Relaxed structures: Cu2ZnO3

Films of Cu2ZnO3 with (100) faces were cut to different thicknesses. Each has the bulk's composition, and bare surfaces. Indices refer to the conventional cell of the ordered crystal (Pmmn). The in-plane lattice was held at the bulk's, and all atoms relaxed.

Cu2ZnO3 (Pmmn), relaxed in r2SCAN:
{"group": "Pmmn", "origin": 2, "cell": {"a": 3.94, "b": 9.477, "c": 3.265}, "sites": [["Cu", "4e", 0.25, 0.5856, 0.8244], ["O", "2b", 0.25, 0.75, 0.49], ["O", "4e", 0.25, 0.0911, 0.1191], ["Zn", "2a", 0.25, 0.25, 0.67]]}

Cu2ZnO3 (Pmmn), relaxed in PBEsol:
{"group": "Pmmn", "origin": 2, "cell": {"a": 3.917, "b": 9.464, "c": 3.287}, "sites": [["Cu", "4e", 0.25, 0.5854, 0.8205], ["O", "2b", 0.25, 0.75, 0.4931], ["O", "4e", 0.25, 0.0902, 0.1176], ["Zn", "2a", 0.25, 0.25, 0.6806]]}

Cu2ZnO3 (Pmmn), relaxed in r2SCAN+rVV10:
{"group": "Pmmn", "origin": 2, "cell": {"a": 3.945, "b": 9.41, "c": 3.223}, "sites": [["Cu", "4e", 0.25, 0.5851, 0.8192], ["O", "2b", 0.25, 0.75, 0.479], ["O", "4e", 0.25, 0.0906, 0.1287], ["Zn", "2a", 0.25, 0.25, 0.6744]]}

The (100) surface of Cu2ZnO3 (Pmmn), 3.9 Å film, relaxed in r2SCAN:
12
Lattice="9.4796 0 0 0 3.2656 0 0 0 14.9604" pbc="T T F"
O 1.362 0.047 6.434
O 8.118 0.047 6.434
O 4.74 2.028 6.394
Zn 0 1.781 6.603
Cu 3.129 2.874 6.57
Cu 6.351 2.874 6.57
Cu 1.611 0.391 8.39
Cu 7.868 0.391 8.39
Zn 4.74 1.484 8.357
O 3.378 3.219 8.526
O 6.101 3.219 8.526
O 0 1.237 8.567

The (100) surface of Cu2ZnO3 (Pmmn), 3.9 Å film, relaxed in PBEsol:
12
Lattice="9.4622 0 0 0 3.2883 0 0 0 14.9604" pbc="T T F"
O 1.353 0.037 6.43
O 8.109 0.037 6.43
O 4.731 2.084 6.385
Zn 0 1.798 6.628
Cu 3.117 2.903 6.576
Cu 6.345 2.903 6.576
Zn 4.731 1.49 8.332
Cu 1.614 0.386 8.384
Cu 7.849 0.386 8.384
O 3.378 3.252 8.53
O 6.084 3.252 8.53
O 0 1.205 8.575

The (100) surface of Cu2ZnO3 (Pmmn), 3.9 Å film, relaxed in r2SCAN+rVV10:
12
Lattice="9.4085 0 0 0 3.2237 0 0 0 14.9604" pbc="T T F"
O 1.356 0.085 6.425
O 8.053 0.085 6.425
O 4.704 1.949 6.398
Zn 0 1.774 6.577
Cu 3.112 2.832 6.569
Cu 6.296 2.832 6.569
Cu 1.592 0.392 8.391
Cu 7.816 0.392 8.391
Zn 4.704 1.449 8.383
O 3.348 3.139 8.535
O 6.06 3.139 8.535
O 0 1.275 8.563

The (100) surface of Cu2ZnO3 (Pmmn), 5.9 Å film, relaxed in r2SCAN:
18
Lattice="9.4796 0 0 0 3.2656 0 0 0 16.9208" pbc="T T F"
O 4.74 1.89 6.44
O 1.405 0.215 6.529
O 8.074 0.215 6.529
Zn 0 1.965 6.512
Cu 3.165 2.818 6.458
Cu 6.314 2.818 6.458
Cu 1.549 0.411 8.46
Cu 7.93 0.411 8.46
O 0 1.433 8.46
Zn 4.74 1.355 8.46
O 3.325 3.057 8.46
O 6.155 3.057 8.46
O 1.405 0.215 10.391
O 8.074 0.215 10.391
Zn 0 1.965 10.409
O 4.74 1.89 10.481
Cu 3.165 2.818 10.463
Cu 6.314 2.818 10.463

The (100) surface of Cu2ZnO3 (Pmmn), 5.9 Å film, relaxed in PBEsol:
18
Lattice="9.4622 0 0 0 3.2883 0 0 0 16.9208" pbc="T T F"
O 4.731 1.935 6.434
O 1.405 0.201 6.532
O 8.057 0.201 6.532
Zn 0 1.989 6.533
Cu 3.157 2.84 6.457
Cu 6.306 2.84 6.457
Cu 1.551 0.393 8.46
Cu 7.911 0.393 8.46
O 0 1.401 8.46
Zn 4.731 1.378 8.46
O 3.337 3.096 8.46
O 6.126 3.096 8.46
O 1.405 0.201 10.389
O 8.057 0.201 10.389
Zn 0 1.989 10.388
O 4.731 1.935 10.487
Cu 3.157 2.84 10.463
Cu 6.306 2.84 10.463

The (100) surface of Cu2ZnO3 (Pmmn), 5.9 Å film, relaxed in r2SCAN+rVV10:
18
Lattice="9.4085 0 0 0 3.2237 0 0 0 16.9208" pbc="T T F"
O 4.704 1.819 6.432
Cu 3.145 2.776 6.45
Cu 6.264 2.776 6.45
O 1.398 0.246 6.528
O 8.011 0.246 6.528
Zn 0 1.948 6.495
Cu 1.538 0.424 8.46
Cu 7.87 0.424 8.46
Zn 4.704 1.305 8.46
O 0 1.463 8.46
O 3.292 2.974 8.46
O 6.117 2.974 8.46
O 1.398 0.246 10.393
O 8.011 0.246 10.393
Zn 0 1.948 10.426
O 4.704 1.819 10.488
Cu 3.145 2.776 10.471
Cu 6.264 2.776 10.471

The (100) surface of Cu2ZnO3 (Pmmn), 7.8 Å film, relaxed in r2SCAN:
24
Lattice="9.4796 0 0 0 3.2656 0 0 0 18.8812" pbc="T T F"
O 4.74 1.924 6.443
Cu 3.131 2.81 6.412
Cu 6.348 2.81 6.412
O 1.383 0.225 6.525
O 8.096 0.225 6.525
Zn 0 1.942 6.504
Zn 4.74 1.248 8.311
Cu 1.505 0.42 8.446
Cu 7.975 0.42 8.446
O 0 1.522 8.538
O 3.247 2.947 8.543
O 6.233 2.947 8.543
O 1.493 0.319 10.338
O 7.986 0.319 10.338
O 4.74 1.743 10.343
Cu 3.235 2.845 10.435
Cu 6.244 2.845 10.435
Zn 0 2.017 10.571
O 0 1.342 12.438
Zn 4.74 1.324 12.378
O 3.356 3.041 12.356
O 6.123 3.041 12.356
Cu 1.609 0.455 12.469
Cu 7.871 0.455 12.469

The (100) surface of Cu2ZnO3 (Pmmn), 7.8 Å film, relaxed in PBEsol:
24
Lattice="9.4622 0 0 0 3.2883 0 0 0 18.8812" pbc="T T F"
O 4.731 1.988 6.446
Cu 3.123 2.849 6.412
Cu 6.339 2.849 6.412
O 1.382 0.22 6.522
O 8.08 0.22 6.522
Zn 0 1.966 6.518
Zn 4.731 1.264 8.307
Cu 1.503 0.409 8.438
Cu 7.959 0.409 8.438
O 0 1.499 8.532
O 3.251 2.979 8.554
O 6.211 2.979 8.554
O 1.48 0.309 10.327
O 7.982 0.309 10.327
O 4.731 1.789 10.349
Cu 3.228 2.879 10.443
Cu 6.234 2.879 10.443
Zn 0 2.024 10.574
O 0 1.3 12.435
Zn 4.731 1.322 12.363
O 3.349 3.069 12.359
O 6.113 3.069 12.359
Cu 1.608 0.439 12.469
Cu 7.854 0.439 12.469

The (100) surface of Cu2ZnO3 (Pmmn), 7.8 Å film, relaxed in r2SCAN+rVV10:
24
Lattice="9.4085 0 0 0 3.2237 0 0 0 18.8812" pbc="T T F"
O 4.704 1.855 6.435
Cu 3.112 2.77 6.407
Cu 6.297 2.77 6.407
O 1.379 0.258 6.523
O 8.03 0.258 6.523
Zn 0 1.935 6.491
Zn 4.704 1.203 8.313
Cu 1.496 0.439 8.446
Cu 7.912 0.439 8.446
O 0 1.552 8.538
O 3.218 2.879 8.541
O 6.191 2.879 8.541
O 1.486 0.345 10.34
O 7.922 0.345 10.34
O 4.704 1.671 10.343
Cu 3.208 2.785 10.436
Cu 6.2 2.785 10.436
Zn 0 2.021 10.569
Zn 4.704 1.288 12.39
O 0 1.369 12.446
O 3.325 2.965 12.358
O 6.083 2.965 12.358
Cu 1.593 0.454 12.474
Cu 7.816 0.454 12.474
